Crystal record: Pd3Au2InSn2 (Pmm2)

Pd3Au2InSn2 was derived from Pd3Ag2CuSn2 (Pmm2; itself made from Ag3Sn by substitution) by replacing Ag by Au, then replacing Cu by In.

We optimised the atoms and lattice with plane-wave PBEsol in our DFT code, keeping the symmetry. For comparison we relaxed it with the machine-learned potential SevenNet-0.

Computing times, on virtual CPUs of a shared Intel Xeon (Granite Rapids) server
Method | k-points | One run
PBEsol (our DFT code) | 9×7×8 | 3.3 min on 2 CPUs
r2SCAN (VASP) | 9×7×8 | not given
SevenNet-0 | n/a | under 1 s on 1 CPU
One run is the wall time to compute the 8-atom cell from scratch, at fixed geometry with those k-points, plus any analysis of its bands, orbitals and charges, which differs between methods.

The density of states is a broadened average over interpolated bands, and can be 20% or more from the value at the Fermi level itself.

The crystal is orthorhombic (Pmm2). Its primitive cell in POSCAR format:
Pd3Au2InSn2
1.0
4.6267 0 0
0 6.215 0
0 0 4.9459
In Pd Au Sn
1 3 2 2
Direct
0.5 0 0.7059
0 0.5 0.3318
0.5 0.2456 0.1827
0.5 0.7544 0.1827
0 0.2674 0.8298
0 0.7326 0.8298
0 0 0.2855
0.5 0.5 0.6518

Formation energy (eV/atom): PBEsol gives −0.303, SevenNet-0 gives −0.317
Volume per atom (Å³): PBEsol gives 17.78, SevenNet-0 gives 19.18
Density of states at E_F (states/eV per atom): PBEsol gives 0.34

It has no band gap in PBEsol.

At 0 K, SevenNet-0 finds a vibration that is very soft or unstable.